Relaxed structures: MnPt2Ni9

Films of MnPt2Ni9 with (0001) faces were cut to different thicknesses. Each has the bulk's composition, and bare surfaces. Indices refer to the conventional cell of the ordered crystal (P-3m1). On the cubic axes of the simpler crystal in which Mn and Pt aren't told apart, (0001) is of the type {111}. The in-plane lattice was held at the bulk's, and all atoms relaxed.

The (0001) surface of MnPt2Ni9 (P-3m1), 6.2 Å film, spin-polarized, relaxed in PBEsol:
12
Lattice="5.0555 0 0 -2.5277 4.3782 0 0 0 17.0911" pbc="T T F"
Pt 0 2.919 6.487
Ni 1.272 0.734 6.552
Ni 3.784 0.734 6.552
Ni 2.528 2.91 6.552
Mn 0 0 8.546
Ni 2.528 0 8.546
Ni -1.264 2.189 8.546
Ni 1.264 2.189 8.546
Ni 0 1.468 10.539
Ni -1.256 3.644 10.539
Ni 1.256 3.644 10.539
Pt 2.528 1.459 10.604

The (0001) surface of MnPt2Ni9 (P-3m1), 12.4 Å film, spin-polarized, relaxed in PBEsol:
24
Lattice="5.0555 0 0 -2.5277 4.3782 0 0 0 23.2858" pbc="T T F"
Pt 0 2.919 6.489
Ni 1.27 0.733 6.554
Ni 3.785 0.733 6.554
Ni 2.528 2.912 6.554
Mn 0 0 8.535
Ni -1.258 2.193 8.549
Ni 1.258 2.193 8.549
Ni 0 4.371 8.549
Ni 0 1.449 10.595
Pt 2.528 1.459 10.585
Ni -1.273 3.654 10.595
Ni 1.273 3.654 10.595
Ni 1.255 0.725 12.691
Ni 3.801 0.725 12.691
Pt 0 2.919 12.701
Ni 2.528 2.929 12.691
Ni 2.528 0.007 14.737
Ni 1.27 2.186 14.737
Ni 3.785 2.186 14.737
Mn 0 0 14.751
Ni 0 1.467 16.731
Ni -1.258 3.645 16.731
Ni 1.258 3.645 16.731
Pt 2.528 1.459 16.796

The (0001) surface of MnPt2Ni9 (P-3m1), 18.6 Å film, spin-polarized, relaxed in PBEsol:
36
Lattice="5.0555 0 0 -2.5277 4.3782 0 0 0 29.4806" pbc="T T F"
Pt 0 2.919 6.489
Ni 1.271 0.734 6.555
Ni 3.785 0.734 6.555
Ni 2.528 2.911 6.555
Mn 0 0 8.536
Ni -1.258 2.193 8.549
Ni 1.258 2.193 8.549
Ni 0 4.371 8.549
Ni 0 1.449 10.592
Pt 2.528 1.459 10.584
Ni -1.273 3.654 10.592
Ni 1.273 3.654 10.592
Ni 1.254 0.724 12.691
Ni 3.801 0.724 12.691
Pt 0 2.919 12.702
Ni 2.528 2.93 12.691
Mn 0 0 14.74
Ni 2.528 0 14.74
Ni -1.264 2.189 14.74
Ni 1.264 2.189 14.74
Ni 0 1.448 16.789
Pt 2.528 1.459 16.778
Ni -1.273 3.654 16.789
Ni 1.273 3.654 16.789
Ni 1.255 0.724 18.889
Ni 3.801 0.724 18.889
Pt 0 2.919 18.896
Ni 2.528 2.929 18.889
Mn 0 0 20.945
Ni 2.528 0.007 20.932
Ni 1.27 2.185 20.932
Ni 3.785 2.185 20.932
Ni 0 1.467 22.926
Ni -1.257 3.645 22.926
Ni 1.257 3.645 22.926
Pt 2.528 1.459 22.992
